Relaxed structures: LuInSe2

Biaxial strain was applied to LuInSe2 in the (0001) plane. Positive strain is tensile. Indices refer to the conventional cell of the ordered crystal (R3m). The atoms and the rest of the lattice relaxed, so that the only stress is the imposed one.

LuInSe2 (R3m), relaxed in r2SCAN+rVV10:
{"group": "R3m", "cell": {"a": 3.997, "c": 23.406}, "sites": [["In", "3a", 0, 0, 0.1686], ["Lu", "3a", 0, 0, 0], ["Se", "3a", 0, 0, 0.401], ["Se", "3a", 0, 0, 0.5986]]}

LuInSe2 (R3m), relaxed in HISS:
{"group": "R3m", "cell": {"a": 4.047, "c": 23.535}, "sites": [["In", "3a", 0, 0, 0.8309], ["Lu", "3a", 0, 0, 0], ["Se", "3a", 0, 0, 0.4008], ["Se", "3a", 0, 0, 0.6001]]}

LuInSe2 (R3m), -1% biaxial strain in the (0001) plane, relaxed in HSE06:
{"group": "R3m", "cell": {"a": 4.011, "c": 23.704}, "sites": [["In", "3a", 0, 0, 0.1685], ["Lu", "3a", 0, 0, 0], ["Se", "3a", 0, 0, 0.4007], ["Se", "3a", 0, 0, 0.599]]}

LuInSe2 (R3m), -1% biaxial strain in the (0001) plane, relaxed in PBEsol:
{"group": "R3m", "cell": {"a": 3.922, "c": 23.339}, "sites": [["In", "3a", 0, 0, 0.1678], ["Lu", "3a", 0, 0, 0], ["Se", "3a", 0, 0, 0.4026], ["Se", "3a", 0, 0, 0.5978]]}

LuInSe2 (R3m), -1% biaxial strain in the (0001) plane, relaxed in r2SCAN:
{"group": "R3m", "cell": {"a": 3.991, "c": 23.656}, "sites": [["In", "3a", 0, 0, 0.8316], ["Lu", "3a", 0, 0, 0], ["Se", "3a", 0, 0, 0.401], ["Se", "3a", 0, 0, 0.5992]]}

LuInSe2 (R3m), -1% biaxial strain in the (0001) plane, relaxed in HISS:
{"group": "R3m", "cell": {"a": 4.007, "c": 23.668}, "sites": [["In", "3a", 0, 0, 0.8312], ["Lu", "3a", 0, 0, 0], ["Se", "3a", 0, 0, 0.4009], ["Se", "3a", 0, 0, 0.5996]]}

LuInSe2 (R3m), -0.5% biaxial strain in the (0001) plane, relaxed in HSE06:
{"group": "R3m", "cell": {"a": 4.031, "c": 23.639}, "sites": [["In", "3a", 0, 0, 0.8313], ["Lu", "3a", 0, 0, 0], ["Se", "3a", 0, 0, 0.4009], ["Se", "3a", 0, 0, 0.5995]]}

LuInSe2 (R3m), -0.5% biaxial strain in the (0001) plane, relaxed in PBEsol:
{"group": "R3m", "cell": {"a": 3.941, "c": 23.27}, "sites": [["In", "3a", 0, 0, 0.1679], ["Lu", "3a", 0, 0, 0], ["Se", "3a", 0, 0, 0.4024], ["Se", "3a", 0, 0, 0.598]]}

LuInSe2 (R3m), -0.5% biaxial strain in the (0001) plane, relaxed in r2SCAN:
{"group": "R3m", "cell": {"a": 4.011, "c": 23.592}, "sites": [["In", "3a", 0, 0, 0.1686], ["Lu", "3a", 0, 0, 0], ["Se", "3a", 0, 0, 0.4005], ["Se", "3a", 0, 0, 0.5991]]}

LuInSe2 (R3m), -0.5% biaxial strain in the (0001) plane, relaxed in HISS:
{"group": "R3m", "cell": {"a": 4.027, "c": 23.602}, "sites": [["In", "3a", 0, 0, 0.1689], ["Lu", "3a", 0, 0, 0], ["Se", "3a", 0, 0, 0.4001], ["Se", "3a", 0, 0, 0.5992]]}

LuInSe2 (R3m), +0.5% biaxial strain in the (0001) plane, relaxed in HSE06:
{"group": "R3m", "cell": {"a": 4.072, "c": 23.505}, "sites": [["In", "3a", 0, 0, 0.169], ["Lu", "3a", 0, 0, 0], ["Se", "3a", 0, 0, 0.4], ["Se", "3a", 0, 0, 0.5992]]}

LuInSe2 (R3m), +0.5% biaxial strain in the (0001) plane, relaxed in PBEsol:
{"group": "R3m", "cell": {"a": 3.981, "c": 23.129}, "sites": [["In", "3a", 0, 0, 0.8319], ["Lu", "3a", 0, 0, 0], ["Se", "3a", 0, 0, 0.4018], ["Se", "3a", 0, 0, 0.598]]}

LuInSe2 (R3m), +0.5% biaxial strain in the (0001) plane, relaxed in r2SCAN:
{"group": "R3m", "cell": {"a": 4.051, "c": 23.458}, "sites": [["In", "3a", 0, 0, 0.8311], ["Lu", "3a", 0, 0, 0], ["Se", "3a", 0, 0, 0.4008], ["Se", "3a", 0, 0, 0.6]]}

LuInSe2 (R3m), +0.5% biaxial strain in the (0001) plane, relaxed in HISS:
{"group": "R3m", "cell": {"a": 4.067, "c": 23.469}, "sites": [["In", "3a", 0, 0, 0.1693], ["Lu", "3a", 0, 0, 0], ["Se", "3a", 0, 0, 0.3996], ["Se", "3a", 0, 0, 0.5993]]}

LuInSe2 (R3m), +1% biaxial strain in the (0001) plane, relaxed in HSE06:
{"group": "R3m", "cell": {"a": 4.092, "c": 23.437}, "sites": [["In", "3a", 0, 0, 0.8308], ["Lu", "3a", 0, 0, 0], ["Se", "3a", 0, 0, 0.4007], ["Se", "3a", 0, 0, 0.6003]]}

LuInSe2 (R3m), +1% biaxial strain in the (0001) plane, relaxed in PBEsol:
{"group": "R3m", "cell": {"a": 4.001, "c": 23.056}, "sites": [["In", "3a", 0, 0, 0.1682], ["Lu", "3a", 0, 0, 0], ["Se", "3a", 0, 0, 0.4018], ["Se", "3a", 0, 0, 0.5983]]}

LuInSe2 (R3m), +1% biaxial strain in the (0001) plane, relaxed in r2SCAN:
{"group": "R3m", "cell": {"a": 4.071, "c": 23.398}, "sites": [["In", "3a", 0, 0, 0.1696], ["Lu", "3a", 0, 0, 0], ["Se", "3a", 0, 0, 0.3995], ["Se", "3a", 0, 0, 0.5991]]}

LuInSe2 (R3m), +1% biaxial strain in the (0001) plane, relaxed in r2SCAN+rVV10:
{"group": "R3m", "cell": {"a": 4.038, "c": 23.268}, "sites": [["In", "3a", 0, 0, 0.8311], ["Lu", "3a", 0, 0, 0], ["Se", "3a", 0, 0, 0.4013], ["Se", "3a", 0, 0, 0.5995]]}

LuInSe2 (R3m), +1% biaxial strain in the (0001) plane, relaxed in HISS:
{"group": "R3m", "cell": {"a": 4.087, "c": 23.403}, "sites": [["In", "3a", 0, 0, 0.1695], ["Lu", "3a", 0, 0, 0], ["Se", "3a", 0, 0, 0.3993], ["Se", "3a", 0, 0, 0.5993]]}

LuInSe2 (R3m), +1% biaxial strain in the (0001) plane, other dimensions held, relaxed in HSE06:
{"group": "R3m", "cell": {"a": 4.092, "c": 23.572}, "sites": [["In", "3a", 0, 0, 0.8307], ["Lu", "3a", 0, 0, 0], ["Se", "3a", 0, 0, 0.4005], ["Se", "3a", 0, 0, 0.6005]]}

LuInSe2 (R3m), +1% biaxial strain in the (0001) plane, other dimensions held, relaxed in PBEsol:
{"group": "R3m", "cell": {"a": 4.001, "c": 23.201}, "sites": [["In", "3a", 0, 0, 0.1682], ["Lu", "3a", 0, 0, 0], ["Se", "3a", 0, 0, 0.4016], ["Se", "3a", 0, 0, 0.5985]]}

LuInSe2 (R3m), +1% biaxial strain in the (0001) plane, other dimensions held, relaxed in r2SCAN:
{"group": "R3m", "cell": {"a": 4.071, "c": 23.531}, "sites": [["In", "3a", 0, 0, 0.1699], ["Lu", "3a", 0, 0, 0], ["Se", "3a", 0, 0, 0.3992], ["Se", "3a", 0, 0, 0.5991]]}

LuInSe2 (R3m), +1% biaxial strain in the (0001) plane, other dimensions held, relaxed in HISS:
{"group": "R3m", "cell": {"a": 4.087, "c": 23.538}, "sites": [["In", "3a", 0, 0, 0.1698], ["Lu", "3a", 0, 0, 0], ["Se", "3a", 0, 0, 0.399], ["Se", "3a", 0, 0, 0.5994]]}
